Relaxed structures: MgScGaO4

In MgScGaO4, every Sc atom was replaced by Al or Y. Each began in the structure of MgScGaO4, and the atoms and the lattice relaxed within its symmetry.

MgScGaO4 (Imma), relaxed in r2SCAN:
{"group": "Imma", "cell": {"a": 5.944, "b": 6.068, "c": 8.453}, "sites": [["Ga", "4e", 0, 0.25, 0.3707], ["Mg", "4d", 0.25, 0.25, 0.75], ["O", "8h", 0, 0.0071, 0.7531], ["O", "8i", 0.2434, 0.25, 0.997], ["Sc", "4a", 0, 0, 0]]}

MgScGaO4 (Imma), relaxed in PBEsol:
{"group": "Imma", "cell": {"a": 5.939, "b": 6.063, "c": 8.454}, "sites": [["Ga", "4e", 0, 0.25, 0.3703], ["Mg", "4d", 0.25, 0.25, 0.75], ["O", "8h", 0, 0.0073, 0.7539], ["O", "8i", 0.2425, 0.25, 0.9972], ["Sc", "4a", 0, 0, 0]]}

MgAlGaO4 (Imma), relaxed in r2SCAN:
{"group": "Imma", "cell": {"a": 5.724, "b": 5.784, "c": 8.156}, "sites": [["Al", "4a", 0, 0, 0], ["Ga", "4e", 0, 0.25, 0.635], ["Mg", "4c", 0.25, 0.25, 0.25], ["O", "8h", 0, 0.0073, 0.2308], ["O", "8i", 0.2289, 0.25, 0.9993]]}

MgAlGaO4 (Imma), relaxed in PBEsol:
{"group": "Imma", "cell": {"a": 5.733, "b": 5.799, "c": 8.176}, "sites": [["Al", "4a", 0, 0, 0], ["Ga", "4e", 0, 0.25, 0.6355], ["Mg", "4c", 0.25, 0.25, 0.25], ["O", "8h", 0, 0.0076, 0.2307], ["O", "8i", 0.229, 0.25, 0.9993]]}

MgYGaO4 (Imma), relaxed in PBEsol:
{"group": "Imma", "cell": {"a": 6.121, "b": 6.342, "c": 8.652}, "sites": [["Ga", "4e", 0, 0.25, 0.376], ["Mg", "4d", 0.25, 0.25, 0.75], ["O", "8h", 0, 0.0047, 0.743], ["O", "8i", 0.2474, 0.25, 0.5074], ["Y", "4a", 0, 0, 0]]}

MgYGaO4 (Imma), held on the lattice of MgScGaO4, relaxed in r2SCAN:
{"group": "Imma", "cell": {"a": 5.944, "b": 6.068, "c": 8.454}, "sites": [["Ga", "4e", 0, 0.25, 0.3756], ["Mg", "4d", 0.25, 0.25, 0.75], ["O", "8h", 0, 0.0079, 0.7421], ["O", "8i", 0.2415, 0.25, 0.5102], ["Y", "4a", 0, 0, 0]]}

MgYGaO4 (Imma), held on the lattice of MgScGaO4, relaxed in PBEsol:
{"group": "Imma", "cell": {"a": 5.939, "b": 6.063, "c": 8.454}, "sites": [["Ga", "4e", 0, 0.25, 0.375], ["Mg", "4d", 0.25, 0.25, 0.75], ["O", "8h", 0, 0.0083, 0.7428], ["O", "8i", 0.2424, 0.25, 0.5099], ["Y", "4a", 0, 0, 0]]}
